Na2TaNbO6 (R3m)

This crystal was derived from Li2TaNbO6 (R3; itself made from LiTaO3 by substitution) by replacing Li by K, then replacing K by Na.

How was it computed?
PBEsol: plane-wave DFT (GPAW), gave the structure
HSE06@PBE: hybrid DFT (GPAW), at the PBEsol geometry
MACE-MPA-0+D3(BJ): machine-learned potential, relaxed for itself

Computing times, on virtual CPUs of a shared server
Method | k-points | One run
PBEsol (GPAW) | 6×6×6 | 4.1 min on 2 CPUs
mBJ (VASP) | 6×6×6 | not given
HSE06@PBE (GPAW) | 3×3×3 | 1.7 min on 2 CPUs
MACE-MPA-0+D3(BJ) | n/a | under 1 s on 1 CPU
One run is the wall time to compute the 10-atom cell from scratch, at fixed geometry with those k-points, plus any analysis of its bands, orbitals and charges, which differs between methods.

A machine-learned potential finds that this structure, once disturbed, distorts and gains at least 15 meV per atom.

Where are the atoms?
data_Na2TaNbO6
_symmetry_space_group_name_H-M 'R3m'
_symmetry_Int_Tables_number 160
_cell_length_a 5.575
_cell_length_b 5.575
_cell_length_c 13.731
_cell_angle_alpha 90
_cell_angle_beta 90
_cell_angle_gamma 120
loop_
_atom_site_label
_atom_site_fract_x
_atom_site_fract_y
_atom_site_fract_z
Na1 0 0 0.2603
Na2 0 0 0.7613
O1 0.5026 0.0051 0.2417
O2 0.1683 0.3366 0.0747
Nb1 0 0 0.0031
Ta1 0 0 0.5026

What does the calculation predict?
Method | Band gap (eV) | Formation energy (eV/atom) | Volume per atom (Å³) | Harmonic-mean electron mass (m_e)
PBEsol | 2.30 | −2.611 | 12.32 | 0.564
HSE06@PBE | 4.19 | n/a | n/a | n/a
MACE-MPA-0+D3(BJ) | n/a | −2.716 | 12.64 | n/a

In PBEsol the gap is direct; the valence edge is mainly O p; the conduction edge is mainly Nb d and Ta d. In VASP, PBEsol gives a harmonic-mean electron mass of 0.513 m_e. mBJ in the program VASP disagrees on the harmonic-mean electron mass, giving 0.742 m_e.

What is known of its stability?
At 0 K, MACE-MPA-0+D3(BJ) finds it unstable, with imaginary vibration at the zone centre (down to 134i cm⁻¹).